Monoclinic Ba3La3As2PSe3 from first principles

This crystal was built from SrLaPSe (R3m) by replacing Sr by Ba, then replacing 66.7% of the P by As in an ordered pattern.

Method
HSE06: hybrid DFT (our DFT code), gave the structure
r2SCAN: meta-GGA DFT (our DFT code), relaxed for itself
MACE-MPA-0: machine-learned potential, relaxed for itself

Computing times, on virtual CPUs of a shared AMD EPYC server
Method | k-points | One run
HSE06 (our DFT code) | 3×3×3 | 2 min on 2 CPUs
r2SCAN (our DFT code) | 4×4×3 | 2.6 min on 1 CPU
MS2 (GPAW) | 4×4×3 | not given
B3PW91 (VASP) | 2×2×2 | not given
MACE-MPA-0 | n/a | under 1 s on 1 CPU
One run is the wall time to compute the 12-atom cell from scratch, at fixed geometry with those k-points, plus any analysis of its bands, orbitals and charges, which differs between methods. Semilocal runs correct the energies, forces and stresses of HSE06 (our DFT code) and B3PW91 (VASP) for a coarse k-mesh, and a single run's time leaves them out.

The formation energy's elemental references include orthorhombic P.

Structure
{"space_group": "Cm (No. 8)", "abc_angstrom": [7.753, 13.429, 7.938], "angles": [90, 109, 90], "sites": [["As", "4b", 0.4221, 0.3334, 0.2662], ["P", "2a", 0.4239, 0, 0.2718], ["Se", "2a", 0.9056, 0, 0.7163], ["Se", "4b", 0.4053, 0.1673, 0.7163], ["Ba", "4b", 0.1672, 0.165, 0.9965], ["Ba", "2a", 0.6623, 0, 0.997], ["La", "4b", 0.1559, 0.3356, 0.4744], ["La", "2a", 0.1626, 0, 0.474]]}

Properties
Property | Method and value
Band gap (eV) | HSE06 gives 1.33, r2SCAN gives 1.10
Formation energy (eV/atom) | HSE06 gives −1.962, r2SCAN gives −2.030, MACE-MPA-0 gives −1.735
Volume per atom (Å³) | HSE06 gives 32.56, r2SCAN gives 32.81, MACE-MPA-0 gives 33.00
Bulk modulus (GPa) | HSE06 gives 51, r2SCAN gives 52, MACE-MPA-0 gives 50

In HSE06 the gap is indirect. PBEsol in our DFT code disagrees on the band gap, giving 0.64 eV. The hybrid B3PW91 in the program VASP disagrees on the band gap, giving 1.79 eV.

Stability
At 0 K, PBEsol in our DFT code finds no imaginary vibration at the zone centre.